Relaxed structures: BaTiTe2H2

One point defect at a time was put into strained BaTiTe2H2: H vacancy (1-fold site); H vacancy (2-fold site); Te vacancy (10-fold site). The perfect cell has 24 atoms. Its lattice was held, and the atoms relaxed.

BaTiTe2H2 (Pmm2), under +0.75% of biaxial strain in the (100) plane (on the ordered crystal's own axes), relaxed in PBE (VASP):
{"group": "Pmm2", "cell": {"a": 3.831, "b": 4.232, "c": 7.642}, "sites": [["Ba", "1c", 0.5, 0, 0.5072], ["H", "1a", 0, 0, 0.7662], ["H", "1c", 0.5, 0, 0.1028], ["Te", "1b", 0, 0.5, 0.2634], ["Te", "1d", 0.5, 0.5, 0.8573], ["Ti", "1a", 0, 0, 0.0031]]}

A neutral H vacancy (1-fold site) in BaTiTe2H2 (Pmm2), under +0.75% of biaxial strain in the (100) plane (on the ordered crystal's own axes), 24-atom cell, spin-polarized, relaxed in PBE (VASP):
{"group": "Fmm2", "cell": {"a": 8.465, "b": 15.322, "c": 15.285}, "sites": [["Ba", "8c", 0, 0.1251, 0.2437], ["Ba", "8c", 0, 0.1272, 0.7529], ["H", "4a", 0, 0, 0.1183], ["H", "8c", 0, 0.1225, 0.9517], ["H", "8c", 0, 0.1297, 0.4431], ["H", "8c", 0, 0.2487, 0.1168], ["Te", "8b", 0.25, 0.25, 0.3703], ["Te", "8d", 0.2488, 0, 0.8662], ["Te", "16e", 0.2377, 0.12, 0.5727], ["Ti", "4a", 0, 0, 0.4885], ["Ti", "4a", 0, 0, 0.9994], ["Ti", "8c", 0, 0.2461, 0.4984]]}

A neutral H vacancy (2-fold site) in BaTiTe2H2 (Pmm2), under +0.75% of biaxial strain in the (100) plane (on the ordered crystal's own axes), 24-atom cell, spin-polarized, relaxed in PBE (VASP):
{"group": "Fmm2", "cell": {"a": 8.465, "b": 15.322, "c": 15.285}, "sites": [["Ba", "4a", 0, 0, 0.1236], ["Ba", "4a", 0, 0, 0.6106], ["Ba", "8c", 0, 0.2486, 0.1235], ["H", "4a", 0, 0, 0.3205], ["H", "8c", 0, 0.1242, 0.4904], ["H", "8c", 0, 0.13, 0.9966], ["H", "8c", 0, 0.2389, 0.3222], ["Te", "8b", 0.25, 0.25, 0.4484], ["Te", "8d", 0.2385, 0, 0.9416], ["Te", "16e", 0.2431, 0.1242, 0.7437], ["Ti", "8c", 0, 0.1215, 0.3723], ["Ti", "8c", 0, 0.1447, 0.8786]]}

A neutral Te vacancy (10-fold site) in BaTiTe2H2 (Pmm2), under +0.75% of biaxial strain in the (100) plane (on the ordered crystal's own axes), 24-atom cell, relaxed in PBE (VASP):
{"group": "Fmm2", "cell": {"a": 8.465, "b": 15.322, "c": 15.285}, "sites": [["Ba", "8b", 0.25, 0.25, 0.3708], ["Ba", "8d", 0.2495, 0, 0.8607], ["H", "8b", 0.25, 0.25, 0.0667], ["H", "8d", 0.2004, 0, 0.1107], ["H", "16e", 0.2387, 0.1194, 0.2394], ["Te", "4a", 0, 0, 0.6891], ["Te", "8c", 0, 0.12, 0.994], ["Te", "8c", 0, 0.1232, 0.4885], ["Te", "8c", 0, 0.2448, 0.1948], ["Ti", "16e", 0.244, 0.1313, 0.621]]}
